Relaxed structures: ReB2

Films of ReB2 with (10-10) faces were cut to different thicknesses. Each has the bulk's composition, and bare surfaces. The in-plane lattice was held at the bulk's, and all atoms relaxed.

ReB2 (P63/mmc), relaxed in PBE:
{"group": "P6_3/mmc", "cell": {"a": 2.912, "c": 7.49}, "sites": [["B", "4f", "1/3", "2/3", 0.5477], ["Re", "2c", "1/3", "2/3", 0.25]]}

The (10-10) surface of ReB2 (P63/mmc), 5.0 Å film, relaxed in PBE:
12
Lattice="2.9119 0 0 0 7.4903 0 0 0 16.3651" pbc="T T F"
B 1.456 0.347 6.654
B 1.456 3.398 6.654
Re 1.456 5.618 6.696
B 0 4.086 7.208
B 0 7.15 7.208
Re 0 1.873 7.332
Re 0 5.618 9.034
B 0 0.341 9.157
B 0 3.405 9.157
Re 1.456 1.873 9.669
B 1.456 4.092 9.711
B 1.456 7.143 9.711

The (10-10) surface of ReB2 (P63/mmc), 7.6 Å film, relaxed in PBE:
18
Lattice="2.9119 0 0 0 7.4903 0 0 0 18.889" pbc="T T F"
B 1.456 0.333 6.654
B 1.456 3.412 6.654
Re 1.456 5.618 6.66
Re 0 1.873 7.333
B 0 4.101 7.269
B 0 7.134 7.269
B 0 0.346 9.023
B 0 3.399 9.023
Re 0 5.618 9.05
Re 1.456 1.873 9.838
B 1.456 4.092 9.866
B 1.456 7.144 9.866
B 1.456 0.356 11.619
B 1.456 3.389 11.619
Re 1.456 5.618 11.556
Re 0 1.873 12.229
B 0 4.079 12.235
B 0 7.157 12.235

The (10-10) surface of ReB2 (P63/mmc), 10.1 Å film, relaxed in PBE:
24
Lattice="2.9119 0 0 0 7.4903 0 0 0 21.4128" pbc="T T F"
B 1.456 0.338 6.658
B 1.456 3.407 6.658
Re 1.456 5.618 6.654
B 0 4.101 7.268
B 0 7.135 7.268
Re 0 1.873 7.354
B 0 0.345 9.026
B 0 3.4 9.026
Re 0 5.618 9.031
Re 1.456 1.873 9.832
B 1.456 4.106 9.87
B 1.456 7.13 9.87
B 1.456 0.361 11.543
B 1.456 3.384 11.543
Re 1.456 5.618 11.581
Re 0 1.873 12.382
B 0 4.09 12.387
B 0 7.145 12.387
B 0 0.355 14.145
B 0 3.39 14.145
Re 0 5.618 14.059
Re 1.456 1.873 14.759
B 1.456 4.084 14.754
B 1.456 7.152 14.754
